Monoclinic In2Ga2S5Se from first principles

The starting structure is that of In2S3 (R-3c), with 1/6 of the S replaced by Se and 1/2 of the In replaced by Ga in one ordered arrangement.

How was it computed?
r2SCAN: meta-GGA DFT (VASP), gave the structure
B1WC: hybrid DFT (VASP), at the r2SCAN geometry
PBEsol: plane-wave DFT (VASP), relaxed for itself

Computing times, on virtual CPUs of a shared Intel Xeon server
Method | k-points | One run
r2SCAN (VASP) | 5×5×4 | not given
r2SCAN (GPAW) | 5×5×4 | 4.5 min on 6 CPUs
PBEsol (VASP) | 5×5×4 | not given
SCAN (VASP) | 5×5×4 | not given
B1WC (VASP) | 3×3×2 | not given
HSE06 (VASP) | 3×3×3 | not given
One run is the wall time to compute the 10-atom cell from scratch, at fixed geometry with those k-points, plus any analysis of its bands, orbitals and charges, which differs between methods. Semilocal runs correct the energies, forces and stresses of HSE06 (VASP) for a coarse k-mesh, and a single run's time leaves them out.

The B1WC k-mesh misses a band edge, which was reached by a step of 0.10 eV along the r2SCAN bands. The formation energy's elemental references include the S8 molecule. B1WC is a global hybrid on the Wu-Cohen GGA, made for ferroelectric oxides.

What does the calculation predict?
Property | r2SCAN | B1WC | PBEsol
Band gap (eV) | 0.53 | 0.89 | 0.05
Formation energy (eV/atom) | −0.637 | n/a | −0.521
Volume per atom (Å³) | 20.79 | n/a | 20.49
Bulk modulus (GPa) | 85 | n/a | 81
Harmonic-mean electron mass (m_e) | 0.079 | n/a | n/a
Harmonic-mean hole mass (m_e) | 0.72 | n/a | n/a

In r2SCAN the gap is indirect; the valence edge is mainly S p and Se p; the conduction edge is mainly Ga s, In s and S s. mBEEF in the program VASP has no result, as its relaxation didn't settle in 14 steps.

What is known of its stability?
At 0 K, PBEsol finds no imaginary vibration at the zone centre.

Where are the atoms?
data_In2Ga2S5Se
_symmetry_space_group_name_H-M 'C2'
_symmetry_Int_Tables_number 5
_cell_length_a 11.186
_cell_length_b 6.436
_cell_length_c 6.921
_cell_angle_alpha 90
_cell_angle_beta 123.43
_cell_angle_gamma 90
loop_
_atom_site_label
_atom_site_fract_x
_atom_site_fract_y
_atom_site_fract_z
S1 0.1416 0.1057 0.5008
S2 0 0.43 0
S3 0.3416 0.4063 0.0034
Ga1 0.1007 0.2466 0.8154
Se1 0 0.539 0.5
In1 0.1101 0.757 0.3094